Computed properties of In3B2As5 (R3m)

In3B2As5 was derived from Ga3B2As5 (R3m; itself made from GaAs by substitution) by replacing Ga by In.

PBEsol: plane-wave DFT (VASP), gave the structure
PET-OMat-S: machine-learned potential, relaxed for itself

Computing times, on virtual CPUs of a shared server
Method | k-points | One run
PBEsol (VASP) | 10×10×10 | 3.5 min on 6 CPUs
PET-OMat-S | n/a | under 1 s on 1 CPU
One run is the wall time to compute the 10-atom cell from scratch, at fixed geometry with those k-points, plus any analysis of its bands, orbitals and charges, which differs between methods.

Method | Formation energy (eV/atom) | Volume per atom (Å³) | Bulk modulus (GPa)
PBEsol | 0.211 | 22.07 | n/a
PET-OMat-S | 0.195 | 22.98 | 61

It has no band gap in PBEsol. Local-orbital PBE in the program CP2K has no result, as its relaxation didn't settle in 14 steps.

At 0 K, PET-OMat-S finds no imaginary vibration in a supercell of 40 atoms. In PBEsol it is unstable against its elements.

data_In3B2As5
_symmetry_space_group_name_H-M 'R3m'
_symmetry_Int_Tables_number 160
_cell_length_a 3.925
_cell_length_b 3.925
_cell_length_c 49.632
_cell_angle_alpha 90
_cell_angle_beta 90
_cell_angle_gamma 120
loop_
_atom_site_label
_atom_site_fract_x
_atom_site_fract_y
_atom_site_fract_z
B1 0 0 0.2075
B2 0 0 0.5947
In1 0 0 0.9924
In2 0 0 0.401
In3 0 0 0.8096
As1 0 0 0.0444
As2 0 0 0.453
As3 0 0 0.8624
As4 0 0 0.249
As5 0 0 0.6361

In has 4 As at 2.54 to 2.62 Å; B has 4 As at 2.06 to 2.35 Å.